V3WTi2C6 (C2/m)

This crystal was modelled from Nb3WTi2C6 (C2/m; itself made from TiNbC2 by substitution) by replacing Nb by V.

Method
The geometry is from r2SCAN (VASP, 520 eV cutoff) under symmetry constraints. Values from PBEsol (VASP) and the machine-learned potential SevenNet-0 follow a separate relaxation.

Computing times, on virtual CPUs of a shared Intel Xeon server
Method | k-points | One run
r2SCAN (VASP) | 7×7×6 | not given
r2SCAN (GPAW) | 7×7×6 | 7.9 min on 8 CPUs
PBEsol (VASP) | 7×7×6 | not given
TASK (VASP) | 7×7×6 | not given
SevenNet-0 | n/a | under 1 s on 1 CPU
One run is the wall time to compute the 12-atom cell from scratch, at fixed geometry with those k-points, plus any analysis of its bands, orbitals and charges, which differs between methods.

The formation energy's elemental references include diamond-cubic C. The density of states is a broadened average over interpolated bands, and can be 20% or more from the value at the Fermi level itself.

Properties
Method | Formation energy (eV/atom) | Volume per atom (Å³) | Bulk modulus (GPa) | Density of states within 0.4 eV of E_F (states/eV per atom)
r2SCAN | −0.662 | 9.55 | n/a | 0.41
PBEsol | −0.599 | 9.35 | n/a | 0.42
SevenNet-0 | −0.595 | 9.66 | 284 | n/a

It has no band gap in r2SCAN, and the states at the Fermi level are mainly V d.

Stability
At 0 K, SevenNet-0 finds no imaginary vibration at the zone centre.

Structure
The crystal is monoclinic (C2/m). Its primitive cell in extended XYZ format, in Å:
12
Lattice="2.6001 -4.5032 0.0004 2.6001 4.5032 0.0004 -1.7326 0 4.8936" pbc="T T T"
C 0.864 -1.505 1.189
C 2.604 -1.505 3.705
C 0.864 1.505 1.189
C 2.604 1.505 3.705
C 3.471 0 1.175
C -0.003 0 3.719
Ti 1.734 3.002 2.447
Ti 1.734 -3.002 2.447
V 2.6 -1.54 0
V 2.6 1.54 0
V 0 0 0
W 1.734 0 2.447